Relaxed structures: CdHgSTe

Films of CdHgSTe with (11-20) faces were cut to different thicknesses. Each has the bulk's composition, and bare surfaces. Indices refer to the conventional cell of the ordered crystal (R3m). The in-plane lattice was held at the bulk's, and all atoms relaxed.

The (11-20) surface of CdHgSTe (R3m), 4.4 Å film, relaxed in PBEsol (GPAW):
8
Lattice="7.5734 -0.005 0 -2.5183 7.1402 0 0 0 15.1871" pbc="T T F"
Te 3.945 2.587 6.081
S -1.032 6.09 6.502
Hg 6.195 3.678 7.218
Cd 3.526 0.129 7.259
Cd 2.267 3.699 7.928
Hg 7.454 0.108 7.969
S 0.227 2.52 8.685
Te 2.686 6.157 9.106

The (11-20) surface of CdHgSTe (R3m), 6.6 Å film, relaxed in PBEsol (GPAW):
12
Lattice="7.5734 -0.005 0 -2.5183 7.1402 0 0 0 17.3743" pbc="T T F"
Te 3.753 2.723 6.185
S -1.182 6.18 6.497
Cd 3.51 0.102 6.896
Hg 6.152 3.734 7.039
S 0.158 2.567 8.687
Cd 2.596 3.332 8.687
Te 2.742 6.137 8.687
Hg -2.155 7.081 8.687
Hg 6.152 3.734 10.335
Cd 3.51 0.102 10.478
S -1.182 6.18 10.877
Te 3.753 2.723 11.19

The (11-20) surface of CdHgSTe (R3m), 8.7 Å film, relaxed in PBEsol (GPAW):
16
Lattice="7.5734 -0.005 0 -2.5183 7.1402 0 0 0 19.5614" pbc="T T F"
Te 3.844 2.686 6.042
S -1.169 6.14 6.563
Cd 3.463 0.167 7.053
Hg 6.117 3.695 7.208
Cd 2.493 3.424 8.35
Hg 0.164 0.076 8.48
S 0.14 2.619 8.807
Te 2.64 6.166 8.865
Te 3.9 2.596 10.696
S -1.119 6.189 10.754
Hg -1.095 3.646 11.081
Cd 1.234 6.994 11.212
Hg 7.377 0.125 12.354
Cd 2.204 3.737 12.508
S 0.09 2.57 12.998
Te 2.585 6.256 13.52
